Relaxed structures: SrPbSe2

In SrPbSe2, one Pb atom in 8 was replaced by In, Sb or Bi. All runs used one cell of 32 atoms, in which the atoms and the lattice relaxed.

In substituting for Pb in SrPbSe2 (P4/mmm), 1 in 8, spin-polarized, relaxed in r2SCAN:
{"group": "I4/mmm", "cell": {"a": 12.429, "c": 12.43}, "sites": [["In", "2a", 0, 0, 0], ["Pb", "2b", 0, 0, 0.5], ["Pb", "4c", 0, 0.5, 0], ["Pb", "8h", 0.2495, 0.2495, 0], ["Se", "4d", 0, 0.5, 0.25], ["Se", "4e", 0, 0, 0.2446], ["Se", "8f", 0.25, 0.25, 0.25], ["Se", "8i", 0, 0.2454, 0], ["Se", "8j", 0, 0.2503, 0.5], ["Sr", "16n", 0, 0.2498, 0.2497]]}

In substituting for Pb in SrPbSe2 (P4/mmm), 1 in 8, spin-polarized, relaxed in PBEsol:
{"group": "I4/mmm", "cell": {"a": 12.278, "c": 12.286}, "sites": [["In", "2a", 0, 0, 0], ["Pb", "2b", 0, 0, 0.5], ["Pb", "4c", 0, 0.5, 0], ["Pb", "8h", 0.2497, 0.2497, 0], ["Se", "4d", 0, 0.5, 0.25], ["Se", "4e", 0, 0, 0.2448], ["Se", "8f", 0.25, 0.25, 0.25], ["Se", "8i", 0, 0.2455, 0], ["Se", "8j", 0, 0.2503, 0.5], ["Sr", "16n", 0, 0.2499, 0.2498]]}

Sb substituting for Pb in SrPbSe2 (P4/mmm), 1 in 8, relaxed in r2SCAN:
32
Lattice="8.8233 0 6.2373 -0.001 8.8026 6.2388 -0.001 -8.8026 6.2388" pbc="T T T"
Se 4.217 0.183 3.131
Sr 4.398 -4.398 6.232
Se 6.603 -2.196 6.245
Se 2.209 2.206 6.207
Se 2.209 -6.597 6.301
Se 2.195 -2.196 6.298
Sr 4.397 0.007 6.272
Sr 8.812 0.006 6.257
Se 6.609 2.206 6.292
Sr 4.397 4.404 6.272
Se 2.195 6.607 6.298
Pb 2.17 -2.166 9.311
Pb 6.625 2.206 9.311
Pb 2.17 6.577 9.311
Sb 2.416 -6.597 9.364
Se 4.216 -4.574 9.37
Se 8.793 -4.395 9.368
Pb 6.693 -2.127 9.375
Se 4.37 -0.008 9.37
Se 8.729 -0.046 9.368
Pb 2.246 2.206 9.366
Se 4.37 4.419 9.37
Se 8.729 4.457 9.368
Pb 6.693 6.538 9.375
Sr 8.811 -4.398 12.496
Se 6.602 -2.195 12.484
Sr 4.397 0.007 12.471
Sr 8.813 0.007 12.482
Se 6.61 2.206 12.539
Sr 8.813 4.404 12.482
Se 8.792 0.003 15.607
Pb 6.707 2.206 15.551

Bi substituting for Pb in SrPbSe2 (P4/mmm), 1 in 8, spin-polarized, relaxed in r2SCAN:
{"group": "I4/mmm", "cell": {"a": 12.442, "c": 12.477}, "sites": [["Bi", "2a", 0, 0, 0], ["Pb", "2b", 0, 0, 0.5], ["Pb", "4c", 0, 0.5, 0], ["Pb", "8h", 0.249, 0.249, 0.5], ["Se", "4d", 0, 0.5, 0.25], ["Se", "4e", 0, 0, 0.2488], ["Se", "8f", 0.25, 0.25, 0.25], ["Se", "8i", 0, 0.2439, 0], ["Se", "8j", 0, 0.2511, 0.5], ["Sr", "16n", 0, 0.2498, 0.2505]]}

Bi substituting for Pb in SrPbSe2 (P4/mmm), 1 in 8, spin-polarized, relaxed in PBEsol:
{"group": "I4/mmm", "cell": {"a": 12.286, "c": 12.334}, "sites": [["Bi", "2a", 0, 0, 0], ["Pb", "2b", 0, 0, 0.5], ["Pb", "4c", 0, 0.5, 0], ["Pb", "8h", 0.2491, 0.2491, 0.5], ["Se", "4d", 0, 0.5, 0.25], ["Se", "4e", 0, 0, 0.2471], ["Se", "8f", 0.25, 0.25, 0.25], ["Se", "8i", 0, 0.2443, 0], ["Se", "8j", 0, 0.2507, 0.5], ["Sr", "16n", 0, 0.2501, 0.2506]]}
